Orthorhombic Ti3MoSi4 from first principles

The starting structure is that of TiSi (Pmm2), with 1/4 of the Ti replaced by Mo in one ordered arrangement.

Method
PBEsol: plane-wave DFT, gave the structure
PET-OMat-S: machine-learned potential, relaxed for itself
r2SCAN: meta-GGA DFT, relaxed for itself

Computing times, on virtual CPUs of a shared Intel Xeon (Granite Rapids) server
Method | k-points | One run
PBEsol | 11×5×9 | 71 s on 1 CPU
r2SCAN | 11×5×9 | 2.9 min on 1 CPU
PET-OMat-S | n/a | under 1 s on 1 CPU
One run is the wall time to compute the 8-atom cell from scratch, at fixed geometry with those k-points, plus any analysis of its bands, orbitals and charges, which differs between methods.

The density of states is a broadened average over interpolated bands, and can be 20% or more from the value at the Fermi level itself. PBEsol: This metal's shear constants change too much with the k-mesh or smearing to give. The k-mesh alone can make changes of about 3% in the density of states, so its trend here is hardly resolved.

Properties
Formation energy (eV/atom): PBEsol gives −0.514, PET-OMat-S gives −0.427, r2SCAN gives −0.424
Volume per atom (Å³): PBEsol gives 14.13, PET-OMat-S gives 14.64, r2SCAN gives 14.36
Bulk modulus (GPa): PBEsol gives 158, PET-OMat-S gives 143
Density of states at E_F (states/eV per atom): PBEsol gives 0.60, r2SCAN gives 0.54

It has no band gap in PBEsol, and the states at the Fermi level are mainly Ti d.

Stability
At 0 K, PBEsol finds no imaginary vibration at the zone centre, though PET-OMat-S finds it unstable, with imaginary vibration at the zone centre (down to 45i cm⁻¹).

Structure
The crystal is orthorhombic (Pmmm). Its primitive cell in JSON:
{"lattice_angstrom": [[0.0, 3.4915, 0.0], [7.5131, 0.0, 0.0], [0.0, 0.0, -4.3078]], "species": ["Si", "Si", "Si", "Si", "Ti", "Ti", "Ti", "Mo"], "fractional": [[0.0, 0.7509, 0.5508], [0.0, 0.2491, 0.5508], [0.5, 0.2517, 0.0508], [0.5, 0.7483, 0.0508], [0.0, 0.5, 0.0508], [0.5, 0.5, 0.5508], [0.5, 0.0, 0.5508], [0.0, 0.0, 0.0508]]}